Relaxed structures: TiTaMo4

Films of TiTaMo4 with (100) faces were cut to different thicknesses. Each has the bulk's composition, and bare surfaces. Indices refer to the conventional cell of the ordered crystal (Cmmm). On the tetragonal axes of the simpler crystal in which Ti and Ta aren't told apart, (100) is of the type {110}. The in-plane lattice was held at the bulk's, and all atoms relaxed.

The (100) surface of TiTaMo4 (Cmmm), 4.4 Å film, relaxed in r2SCAN:
12
Lattice="9.613 0 0 0 4.4663 0 0 0 15.2203" pbc="T T F"
Ti 4.806 0 6.536
Mo 1.653 0 6.596
Mo 7.96 0 6.596
Ta 0 2.233 6.588
Mo 3.126 2.233 6.586
Mo 6.487 2.233 6.586
Mo 3.154 0 8.624
Mo 6.459 0 8.624
Mo 1.68 2.233 8.634
Ta 4.806 2.233 8.632
Mo 7.933 2.233 8.634
Ti 0 0 8.684

The (100) surface of TiTaMo4 (Cmmm), 4.4 Å film, relaxed in PBEsol:
12
Lattice="9.527 0 0 0 4.4383 0 0 0 15.2203" pbc="T T F"
Ti 4.763 0 6.545
Mo 1.636 0 6.604
Mo 7.891 0 6.604
Ta 0 2.219 6.573
Mo 3.108 2.219 6.597
Mo 6.419 2.219 6.597
Mo 3.128 0 8.616
Mo 6.399 0 8.616
Mo 1.655 2.219 8.623
Ta 4.763 2.219 8.648
Mo 7.872 2.219 8.623
Ti 0 0 8.676

The (100) surface of TiTaMo4 (Cmmm), 6.7 Å film, relaxed in r2SCAN:
18
Lattice="9.613 0 0 0 4.4663 0 0 0 17.4406" pbc="T T F"
Ti 4.806 0 6.492
Ta 0 2.233 6.524
Mo 3.148 2.233 6.544
Mo 6.465 2.233 6.544
Mo 1.673 0 6.56
Mo 7.94 0 6.56
Ti 0 0 8.72
Mo 3.154 0 8.72
Mo 6.459 0 8.72
Mo 1.625 2.233 8.72
Ta 4.806 2.233 8.72
Mo 7.988 2.233 8.72
Mo 1.673 0 10.881
Ti 4.806 0 10.948
Mo 7.94 0 10.881
Ta 0 2.233 10.917
Mo 3.148 2.233 10.897
Mo 6.465 2.233 10.897

The (100) surface of TiTaMo4 (Cmmm), 6.7 Å film, relaxed in PBEsol:
18
Lattice="9.527 0 0 0 4.4383 0 0 0 17.4406" pbc="T T F"
Ti 4.763 0 6.495
Ta 0 2.219 6.522
Mo 1.652 0 6.58
Mo 7.875 0 6.58
Mo 3.121 2.219 6.567
Mo 6.406 2.219 6.567
Ti 0 0 8.72
Mo 3.134 0 8.72
Mo 6.393 0 8.72
Mo 1.603 2.219 8.72
Ta 4.763 2.219 8.72
Mo 7.924 2.219 8.72
Mo 1.652 0 10.861
Ti 4.763 0 10.946
Mo 7.875 0 10.861
Ta 0 2.219 10.919
Mo 3.121 2.219 10.874
Mo 6.406 2.219 10.874

The (100) surface of TiTaMo4 (Cmmm), 8.9 Å film, relaxed in r2SCAN:
24
Lattice="9.613 0 0 0 4.4663 0 0 0 19.661" pbc="T T F"
Ti 4.806 0 6.525
Mo 3.132 2.233 6.542
Mo 6.481 2.233 6.542
Mo 1.668 0 6.564
Mo 7.945 0 6.564
Ta 0 2.233 6.57
Ti 0 0 8.711
Mo 3.151 0 8.699
Mo 6.462 0 8.699
Mo 1.637 2.233 8.714
Ta 4.806 2.233 8.681
Mo 7.976 2.233 8.714
Ti 4.806 0 10.95
Mo 3.169 2.233 10.947
Mo 6.444 2.233 10.947
Mo 1.655 0 10.962
Mo 7.958 0 10.962
Ta 0 2.233 10.98
Ti 0 0 13.136
Mo 3.138 0 13.097
Mo 6.475 0 13.097
Mo 1.674 2.233 13.119
Ta 4.806 2.233 13.091
Mo 7.939 2.233 13.119

The (100) surface of TiTaMo4 (Cmmm), 8.9 Å film, relaxed in PBEsol:
24
Lattice="9.527 0 0 0 4.4383 0 0 0 19.661" pbc="T T F"
Ti 4.763 0 6.534
Mo 1.649 0 6.588
Mo 7.878 0 6.588
Ta 0 2.219 6.57
Mo 3.112 2.219 6.569
Mo 6.415 2.219 6.569
Ti 0 0 8.713
Mo 3.129 0 8.708
Mo 6.398 0 8.708
Mo 1.617 2.219 8.719
Ta 4.763 2.219 8.693
Mo 7.91 2.219 8.719
Ti 4.763 0 10.948
Mo 3.146 2.219 10.942
Mo 6.381 2.219 10.942
Mo 1.635 0 10.953
Mo 7.892 0 10.953
Ta 0 2.219 10.968
Ti 0 0 13.127
Mo 3.115 0 13.073
Mo 6.412 0 13.073
Mo 1.651 2.219 13.092
Ta 4.763 2.219 13.091
Mo 7.876 2.219 13.092
